Relaxed structures: NiGaO3

Films of NiGaO3 were cut with (001), (100) or (110) faces. Each has the bulk's composition, and bare surfaces. Indices refer to the conventional cell of the ordered crystal (P-1). On the hexagonal axes of the simpler crystal in which Ni and Ga aren't told apart, (001) is of the type {0001}. The in-plane lattice was held at the bulk's, and all atoms relaxed.

The (001) surface of NiGaO3 (R-3), 8.8 Å film, spin-polarized, relaxed in PBEsol:
20
Lattice="4.9449 -0.0635 0 -2.4179 4.3123 0 0 0 21.1213" pbc="T T F"
O 0.864 -0.008 7.216
O 3.32 1.117 7.216
O 0.649 2.741 7.216
Ga 2.453 2.7 7.188
Ni -0.001 4.158 8.218
Ni -0.037 1.305 8.37
O 1.684 1.153 9.408
O -0.766 2.87 9.408
O 1.498 4.139 9.408
Ga 2.454 2.7 10.28
Ga -0.001 4.158 10.841
O 3.187 1.393 11.714
O 0.955 2.719 11.714
O -1.726 4.051 11.713
Ni -0.037 1.305 12.751
Ni 2.454 2.7 12.903
O 1.551 1.428 13.905
O -0.938 2.617 13.905
O 1.804 4.117 13.905
Ga 0 4.158 13.933

The (001) surface of NiGaO3 (R-3), 8.8 Å film, spin-polarized, relaxed in r2SCAN:
20
Lattice="4.9201 0.0505 0 -2.3068 4.2814 0 0 0 21.1213" pbc="T T F"
Ga 2.519 2.798 7.149
O 3.29 1.178 7.211
O 0.728 2.794 7.197
O -1.435 4.26 7.189
Ni 0.092 4.179 8.213
Ni -0.012 1.31 8.369
O 1.719 1.199 9.429
O -0.691 2.904 9.406
O 1.574 4.164 9.399
Ga 2.524 2.755 10.282
Ga 0.076 4.2 10.84
O 3.187 1.475 11.692
O 1.026 2.791 11.722
O -1.63 4 11.715
Ni -0.001 1.313 12.752
Ni 2.508 2.775 12.908
O 1.617 1.495 13.911
O -0.885 2.644 13.932
O 1.872 4.161 13.924
Ga 0.081 4.157 13.972

The (100) surface of NiGaO3 (R-3), 8.2 Å film, spin-polarized, relaxed in PBEsol:
20
Lattice="5.2494 0.0012 0 -2.3322 4.3603 0 0 0 20.7109" pbc="T T F"
O -1.369 2.782 6.372
O 0.809 3.962 6.497
Ga 3.004 1.302 6.944
Ni -0.108 2.905 7.597
O 1.549 1.786 8.092
O 4.303 1.476 8.537
Ni 0.579 0.462 8.98
O -0.07 4.056 9.286
Ga 2.849 1.691 9.793
O 2.587 3.561 10.011
O 0.994 1.547 10.7
Ga 0.733 3.417 10.918
O 3.652 1.053 11.425
Ni 0.086 0.285 11.731
O -0.721 3.632 12.174
O 2.033 3.323 12.618
Ni 3.69 2.203 13.113
Ga 0.578 3.806 13.767
O 2.773 1.147 14.214
O -0.299 2.325 14.339

The (100) surface of NiGaO3 (R-3), 8.2 Å film, spin-polarized, relaxed in r2SCAN:
20
Lattice="5.1835 0.0118 0 -2.294 4.3541 0 0 0 20.7109" pbc="T T F"
O -1.435 2.946 6.463
O 0.843 4.034 6.477
Ga 2.993 1.38 6.905
Ni -0.046 2.933 7.577
O 1.562 1.808 8.097
O 4.261 1.509 8.522
Ni 0.577 0.485 8.981
O -0.043 4.065 9.302
Ga 2.826 1.7 9.78
O 2.579 3.568 10.04
O 0.968 1.546 10.671
Ga 0.721 3.413 10.931
O 3.59 1.049 11.409
Ni 0.081 0.263 11.729
O -0.714 3.605 12.188
O 1.985 3.306 12.613
Ni 3.593 2.181 13.134
Ga 0.554 3.734 13.806
O 2.704 1.08 14.234
O -0.202 2.156 14.248

The (110) surface of NiGaO3 (R-3), 8.0 Å film, spin-polarized, relaxed in PBEsol:
20
Lattice="5.2494 -0.0137 0 -2.3178 4.3669 0 0 0 20.5949" pbc="T T F"
O -0.981 3.239 6.313
O 3.531 0.017 6.44
Ga 2.549 3.323 6.886
Ni -0.175 4.212 7.541
O 2.14 1.847 8.037
O -1.829 4.317 8.479
Ni 0.499 1.781 8.922
O 0.801 3.605 9.228
Ga 2.787 2.977 9.735
O 4.193 1.717 9.953
O 1.631 1.519 10.642
Ga 3.037 0.26 10.86
O 2.705 3.998 11.367
Ni 0.076 1.47 11.673
O 0.085 3.3 12.116
O 3.684 1.389 12.558
Ni -1.568 3.406 13.054
Ga 0.957 4.281 13.709
O 2.292 3.22 14.155
O 1.556 0.011 14.282
